Computed properties of HfTiAsB (P63mc)

HfTiAsB was derived from HfTiAsP (P63mc) by replacing P by B.

How was it computed?
Structure relaxed by r2SCAN in our DFT code. Relaxed separately: the hybrid HSEsol (our DFT code) and PBEsol (our DFT code).

Computing times, on virtual CPUs of a shared AMD EPYC server
Method | k-points | One run
r2SCAN (our DFT code) | 11×11×3 | 54 s on 1 CPU
PBEsol (our DFT code) | 11×11×3 | 28 s on 1 CPU
revTPSS (VASP) | 11×11×3 | not given
OFR2 (VASP) | 11×11×3 | not given
HSEsol (our DFT code) | 9×9×3 | 80 s on 4 CPUs
PBEsol+DMFT (w2dynamics) | 12×12×4 | not given
One run is the wall time to compute the 8-atom cell from scratch, at fixed geometry with those k-points, plus any analysis of its bands, orbitals and charges, which differs between methods. DMFT's k-points and times are for primitive cells, which can have fewer atoms, and one run covers its bands and all the iterations of its loop.

HSEsol tends to make a metal's bands too wide and its moments too large, so a GGA is often nearer to measurement. HSEsol is HSE06's screened hybrid on PBEsol in place of PBE. The density of states is a broadened average over interpolated bands, and can be 20% or more from the value at the Fermi level itself.

Where are the atoms?
data_HfTiAsB
_symmetry_space_group_name_H-M 'P63mc'
_symmetry_Int_Tables_number 186
_cell_length_a 3.434
_cell_length_b 3.434
_cell_length_c 12.171
_cell_angle_alpha 90
_cell_angle_beta 90
_cell_angle_gamma 120
loop_
_atom_site_label
_atom_site_fract_x
_atom_site_fract_y
_atom_site_fract_z
B1 0 0 0.3828
Ti1 0.3333 0.6667 0.2834
As1 0.6667 0.3333 0.1448
Hf1 0.6667 0.3333 0.4916

What is known of its stability?
At 0 K, PBEsol finds no imaginary vibration at the zone centre.

What does the calculation predict?
Property | Method and value
Formation energy (eV/atom) | r2SCAN gives −0.873, PBEsol gives −0.803
Volume per atom (Å³) | r2SCAN gives 15.54, HSEsol gives 15.08, PBEsol gives 15.09
Bulk modulus (GPa) | r2SCAN gives 150, PBEsol gives 155
Density of states at E_F (states/eV per atom) | r2SCAN gives 0.31, HSEsol gives 0.25, PBEsol gives 0.34
Shear modulus (GPa) | r2SCAN gives 94, PBEsol gives 90
Debye temperature from elasticity (K) | r2SCAN gives 445, PBEsol gives 433

It has no band gap in r2SCAN, and the states at the Fermi level are mainly Ti d and Hf d. It has none in HSEsol either. Dynamical mean-field theory (PBEsol+DMFT in w2dynamics; U = 3.7 eV and J = 0.57 eV on Ti d; a static U of 2 eV on As p) describes the paramagnet at 600 K. Such results depend on U and J, and some true Mott insulators stay metals. The paramagnet is a Fermi liquid. It has a mass enhancement of 1.1 and no large unscreened d moment.